Relaxed structures: NbWGe4

Films of NbWGe4 with (110) faces were cut to different thicknesses. Each has the bulk's composition, and bare surfaces. Indices refer to the conventional cell of the ordered crystal (C2/m). On the tetragonal axes of the simpler crystal in which Nb and W aren't told apart, (110) is of the type {101}. The in-plane lattice was held at the bulk's, and all atoms relaxed.

The (110) surface of NbWGe4 (C2/m), 6.2 Å film, relaxed in PBEsol (GPAW):
12
Lattice="6.6644 -0.0003 0 -1.6609 4.4811 0 0 0 18.1813" pbc="T T F"
Ge 1.577 0.552 6.572
Ge 5.082 0.652 6.596
Nb 1.648 3.187 7.575
W 5.035 3.191 7.677
Ge 3.336 1.352 8.484
Ge 0.01 1.354 8.574
Ge 3.333 3.891 9.607
Ge 0.007 3.892 9.697
W 4.972 2.053 10.505
Nb 1.695 2.057 10.607
Ge 6.586 0.111 11.585
Ge 3.427 0.212 11.609

The (110) surface of NbWGe4 (C2/m), 9.3 Å film, relaxed in PBEsol (GPAW):
18
Lattice="6.6644 -0.0003 0 -1.6609 4.4811 0 0 0 21.2749" pbc="T T F"
Ge 1.615 0.544 6.581
Ge 5.032 0.651 6.573
Nb 1.679 3.185 7.594
W 5.005 3.214 7.685
Ge 3.36 1.341 8.504
Ge -0.015 1.353 8.531
Ge -0.008 3.88 9.608
Ge 3.352 3.882 9.607
Nb 1.671 2.002 10.637
W 5.004 2.002 10.637
Ge -0.01 0.123 11.668
Ge 3.351 0.125 11.667
Ge 3.358 2.652 12.744
Ge -0.017 2.664 12.771
W 5.002 0.791 13.59
Nb 1.664 0.82 13.681
Ge 4.975 3.353 14.702
Ge 1.727 3.461 14.694

The (110) surface of NbWGe4 (C2/m), 12.4 Å film, relaxed in PBEsol (GPAW):
24
Lattice="6.6644 -0.0003 0 -1.6609 4.4811 0 0 0 24.3686" pbc="T T F"
Ge 1.62 0.541 6.575
Ge 5.043 0.651 6.572
Nb 1.678 3.178 7.578
W 5.006 3.209 7.683
Ge -0.012 1.347 8.53
Ge 3.357 1.333 8.494
Ge -0.004 3.877 9.606
Ge 3.348 3.877 9.6
Nb 1.677 1.994 10.641
W 4.999 1.998 10.653
Ge -0.016 0.116 11.673
Ge 3.363 0.12 11.681
Ge -0.02 2.646 12.688
Ge 3.359 2.649 12.695
Nb 1.666 0.771 13.728
W 5.008 0.768 13.716
Ge 1.686 3.37 14.763
Ge 4.998 3.37 14.768
Ge 3.355 1.419 15.839
Ge -0.014 1.432 15.874
W 3.34 4.038 16.686
Nb 0.004 4.069 16.791
Ge 4.964 2.114 17.797
Ge 1.723 2.225 17.794
